Relaxed structures: Hf2Mo3Si4

Films of Hf2Mo3Si4 were cut with (010) or (100) faces. Each has the bulk's composition, and bare surfaces. Indices refer to the conventional cell of the ordered crystal (P21/c). The in-plane lattice was held at the bulk's, and all atoms relaxed.

Hf2Mo3Si4 (P21/c), relaxed in r2SCAN+SOC:
{"group": "P2_1/c", "cell": {"a": 6.682, "b": 6.707, "c": 6.539, "beta": 109.24}, "sites": [["Hf", "4e", 0.3069, 0.1697, 0.4368], ["Mo", "2a", 0, 0, 0], ["Mo", "4e", 0.2592, 0.6639, 0.2497], ["Si", "4e", 0.0007, 0.6314, 0.869], ["Si", "4e", 0.4157, 0.5412, 0.6389]]}

The (010) surface of Hf2Mo3Si4 (P21/c), 10.0 Å film, relaxed in r2SCAN+SOC:
27
Lattice="6.5392 0.0018 0 -2.204 6.3082 0 0 0 21.9373" pbc="T T F"
Si 5.588 0.07 6.725
Mo 1.233 1.352 6.715
Hf -1.131 4.522 6.691
Si 3.405 2.63 7.07
Si 1.171 3.696 7.61
Mo 3.259 0.048 7.688
Si 0.789 0.007 8.613
Hf 5.46 2.017 8.729
Mo 3.235 4.692 8.784
Hf 2.232 2.037 9.741
Mo 0.035 4.634 9.775
Si 4.13 0.041 10.128
Si 4.346 3.702 10.723
Mo 0 0 10.969
Si -0.011 2.608 11.214
Si 0.206 6.269 11.809
Mo 4.301 1.676 12.163
Hf 2.103 4.273 12.197
Mo 1.1 1.618 13.153
Hf -1.125 4.293 13.208
Si 3.546 6.303 13.325
Mo 1.077 6.262 14.249
Si 3.165 2.614 14.328
Si 0.93 3.68 14.867
Hf 5.466 1.788 15.246
Mo 3.102 4.958 15.223
Si -1.253 6.24 15.213

The (100) surface of Hf2Mo3Si4 (P21/c), 12.5 Å film, relaxed in r2SCAN:
36
Lattice="6.7085 0 0 0 6.5423 0 0 0 24.4866" pbc="T T F"
Si 6.516 2.156 6.466
Si 3.547 5.427 6.466
Hf 2.202 1.105 7.24
Hf 1.152 4.376 7.24
Mo 5.585 0.06 7.489
Mo 4.478 3.331 7.489
Si 4.26 1.379 9.038
Si 5.803 4.651 9.038
Mo 0.009 2.228 9.148
Si 2.514 3.075 9.087
Mo 3.345 5.499 9.148
Si 0.84 6.346 9.087
Mo 2.284 1.147 10.7
Mo 1.071 4.418 10.7
Hf 5.564 0.022 11.026
Hf 4.499 3.294 11.026
Si 0.293 2.202 11.727
Si 3.061 5.473 11.727
Si 3.648 1.148 12.759
Si 6.415 4.419 12.759
Hf 1.145 0.056 13.461
Hf 2.209 3.327 13.461
Mo 5.638 2.202 13.786
Mo 4.425 5.474 13.786
Mo 3.363 1.121 15.338
Mo 6.699 4.392 15.338
Si 5.869 0.274 15.4
Si 0.905 1.97 15.448
Si 4.194 3.545 15.4
Si 2.449 5.241 15.448
Mo 1.124 0.018 16.998
Mo 2.231 3.289 16.998
Hf 5.556 2.244 17.247
Hf 4.507 5.515 17.247
Si 3.161 1.193 18.021
Si 0.193 4.464 18.021

The (100) surface of Hf2Mo3Si4 (P21/c), 12.5 Å film, relaxed in PBEsol:
36
Lattice="6.6792 0 0 0 6.5208 0 0 0 24.4866" pbc="T T F"
Si 6.489 2.14 6.502
Si 3.53 5.4 6.502
Hf 2.207 1.105 7.262
Hf 1.132 4.365 7.262
Mo 5.556 0.051 7.515
Mo 4.463 3.311 7.515
Si 4.25 1.369 9.067
Si 2.501 3.067 9.097
Si 5.769 4.629 9.067
Si 0.838 6.328 9.097
Mo 0.016 2.221 9.165
Mo 3.324 5.481 9.165
Mo 2.271 1.14 10.703
Mo 1.069 4.4 10.703
Hf 5.543 0.015 11.043
Hf 4.476 3.275 11.043
Si 0.29 2.19 11.729
Si 3.05 5.45 11.729
Si 3.63 1.148 12.758
Si 6.389 4.409 12.758
Hf 1.136 0.063 13.444
Hf 2.203 3.324 13.444
Mo 5.61 2.198 13.783
Mo 4.409 5.459 13.783
Mo 3.356 1.117 15.321
Mo 6.663 4.378 15.321
Si 5.841 0.271 15.39
Si 0.91 1.97 15.42
Si 4.178 3.531 15.39
Si 2.43 5.23 15.42
Mo 1.124 0.027 16.972
Mo 2.216 3.287 16.972
Hf 5.547 2.234 17.225
Hf 4.472 5.494 17.225
Si 3.149 1.199 17.984
Si 0.19 4.459 17.984

The (100) surface of Hf2Mo3Si4 (P21/c), 12.5 Å film, relaxed in r2SCAN+SOC:
36
Lattice="6.7072 0 0 0 6.5392 0 0 0 24.4866" pbc="T T F"
Si 6.517 2.155 6.466
Si 3.544 5.425 6.466
Hf 2.202 1.104 7.243
Hf 1.151 4.374 7.243
Mo 5.583 0.059 7.488
Mo 4.478 3.329 7.488
Si 4.259 1.378 9.04
Si 5.802 4.648 9.04
Mo 0.009 2.226 9.149
Si 2.514 3.073 9.087
Mo 3.345 5.496 9.149
Si 0.839 6.343 9.087
Mo 2.283 1.147 10.7
Mo 1.07 4.416 10.7
Hf 5.562 0.022 11.026
Hf 4.499 3.292 11.026
Si 0.293 2.2 11.727
Si 3.061 5.47 11.727
Si 3.647 1.148 12.759
Si 6.414 4.417 12.759
Hf 1.145 0.056 13.46
Hf 2.209 3.326 13.46
Mo 5.637 2.201 13.786
Mo 4.424 5.47 13.786
Mo 3.362 1.121 15.338
Mo 6.698 4.391 15.338
Si 5.868 0.274 15.4
Si 0.906 1.969 15.447
Si 4.193 3.544 15.4
Si 2.448 5.239 15.447
Mo 1.124 0.019 16.999
Mo 2.23 3.288 16.999
Hf 5.556 2.243 17.244
Hf 4.505 5.513 17.244
Si 3.163 1.192 18.02
Si 0.191 4.462 18.02
